C6H9BrN2Se2 (C2/c)

C6H9BrN2Se2 was derived from C6H9BrN2S2 (C2/c) by replacing S by Se. The last HSE06+D3 run on this cell left a force of 0.07 eV/Å, so it isn't at rest in the electronic state that this run found.

Method
We optimised the atoms and lattice with plane-wave HSE06+D3 in VASP, keeping the symmetry. For comparison we relaxed it with the machine-learned potential MACE-MPA-0+D3(BJ).

Computing times, on virtual CPUs of a shared AMD EPYC server
Method | k-points | One run
HSE06+D3 (VASP) | 2×2×2 | not given
r2SCAN+D3(BJ) (our DFT code) | 3×3×2 | 62 s on 4 CPUs
TASK (VASP) | 3×3×2 | not given
r2SCAN+rVV10 (VASP) | 3×3×2 | not given
DD-RSH-CAM (VASP) | 2×2×1 | not given
MACE-MPA-0+D3(BJ) | n/a | 1.4 s on 1 CPU
One run is the wall time to compute the 80-atom cell from scratch, at fixed geometry with those k-points, plus any analysis of its bands, orbitals and charges, which differs between methods. One run of DD-RSH-CAM (VASP) leaves out the run for its permittivity. Semilocal runs correct the energies, forces and stresses of HSE06+D3 (VASP) for a coarse k-mesh, and a single run's time leaves them out.

The formation energy's elemental references include the Br2 molecule and diamond-cubic C. HSE06+D3 (VASP): In tests on layered crystals, this functional mostly had a layer's own lattice within 1%, but put the layers 2 to 3% too far apart. The HSE06+D3 k-mesh is coarse, which can put its gap about 0.05 eV off.

Structure
Monoclinic, C2/c (No. 15), with a = 21.688 Å, b = 7.877 Å, c = 11.544 Å, β = 93.1°
H 8f (0.2582, 0.246, 0.1640), 8f (0.0556, 0.435, 0.4537), 8f (0.0107, 0.319, 0.1000), 8f (0.0591, 0.088, 0.3328), 8f (0.0721, 0.283, 0.2645), 8f (0.1638, 0.339, 0.3960), 8f (0.1691, 0.161, 0.3083), 8f (0.2143, 0.068, 0.4822), 8f (0.3602, 0.481, 0.0138)
C 8f (0.2958, 0.257, 0.2295), 8f (0.1086, 0.221, 0.6471), 8f (0.0376, 0.309, 0.4314), 8f (0.0769, 0.217, 0.3479), 8f (0.1456, 0.211, 0.3821), 8f (0.1656, 0.100, 0.4849)
N 8f (0.2867, 0.309, 0.3329), 8f (0.1602, 0.177, 0.6000)
Se 8f (0.3775, 0.210, 0.2003), 8f (0.0286, 0.196, 0.5804)
Br 8f (0.1519, 0.353, 0.0588)

Properties
Method | Band gap (eV) | Formation energy (eV/atom) | Volume per atom (Å³) | Bulk modulus (GPa)
HSE06+D3 | 3.34 | n/a | 12.31 | n/a
MACE-MPA-0+D3(BJ) | n/a | −0.085 | 12.83 | 6

In HSE06+D3 the gap is nearly direct; the valence edge is mainly Br p and Se p; the conduction edge is mainly C p and Se p. The hybrid DD-RSH-CAM in the program VASP disagrees on the band gap, giving 5.02 eV. rVV10 in our DFT code disagrees on the band gap, giving 2.14 eV.

Stability
At 0 K, rVV10 in our DFT code finds almost no stiffness against one strain.